Relaxed structures: TiTaAl6

In TiTaAl6, every Ta atom was replaced by Nb, Mo or W. Each began in the structure of TiTaAl6, and the atoms and the lattice relaxed within its symmetry.

TiTaAl6 (Cmmm), relaxed in SCAN (VASP):
{"group": "Cmmm", "cell": {"a": 5.398, "b": 8.536, "c": 5.399}, "sites": [["Al", "2b", 0, 0.5, 0], ["Al", "2d", 0, 0, 0.5], ["Al", "8m", 0.25, 0.25, 0.2507], ["Ta", "2a", 0, 0, 0], ["Ti", "2c", 0, 0.5, 0.5]]}

TiNbAl6 (Cmmm), relaxed in r2SCAN (VASP):
{"group": "Cmmm", "cell": {"a": 5.409, "b": 8.579, "c": 5.407}, "sites": [["Al", "2b", 0, 0.5, 0], ["Al", "2d", 0, 0, 0.5], ["Al", "8m", 0.25, 0.25, 0.251], ["Nb", "2a", 0, 0, 0], ["Ti", "2c", 0, 0.5, 0.5]]}

TiNbAl6 (Cmmm), relaxed in SCAN (VASP):
{"group": "Cmmm", "cell": {"a": 5.403, "b": 8.581, "c": 5.401}, "sites": [["Al", "2b", 0, 0.5, 0], ["Al", "2d", 0, 0, 0.5], ["Al", "8m", 0.25, 0.25, 0.2511], ["Nb", "2a", 0, 0, 0], ["Ti", "2c", 0, 0.5, 0.5]]}

TiMoAl6 (Cmmm), relaxed in PBEsol (GPAW):
{"group": "Cmmm", "cell": {"a": 5.36, "b": 8.418, "c": 5.363}, "sites": [["Al", "2b", 0, 0.5, 0], ["Al", "2d", 0, 0, 0.5], ["Al", "8m", 0.25, 0.25, 0.2505], ["Mo", "2a", 0, 0, 0], ["Ti", "2c", 0, 0.5, 0.5]]}

TiMoAl6 (Cmmm), relaxed in SCAN (VASP):
{"group": "Cmmm", "cell": {"a": 5.354, "b": 8.411, "c": 5.359}, "sites": [["Al", "2b", 0, 0.5, 0], ["Al", "2d", 0, 0, 0.5], ["Al", "8m", 0.25, 0.25, 0.2506], ["Mo", "2a", 0, 0, 0], ["Ti", "2c", 0, 0.5, 0.5]]}

TiWAl6 (Cmmm), relaxed in r2SCAN (VASP):
{"group": "Cmmm", "cell": {"a": 5.362, "b": 8.386, "c": 5.368}, "sites": [["Al", "2b", 0, 0.5, 0], ["Al", "2d", 0, 0, 0.5], ["Al", "8m", 0.25, 0.25, 0.2504], ["Ti", "2c", 0, 0.5, 0.5], ["W", "2a", 0, 0, 0]]}

TiWAl6 (Cmmm), relaxed in SCAN (VASP):
{"group": "Cmmm", "cell": {"a": 5.353, "b": 8.375, "c": 5.36}, "sites": [["Al", "2b", 0, 0.5, 0], ["Al", "2d", 0, 0, 0.5], ["Al", "8m", 0.25, 0.25, 0.2503], ["Ti", "2c", 0, 0.5, 0.5], ["W", "2a", 0, 0, 0]]}
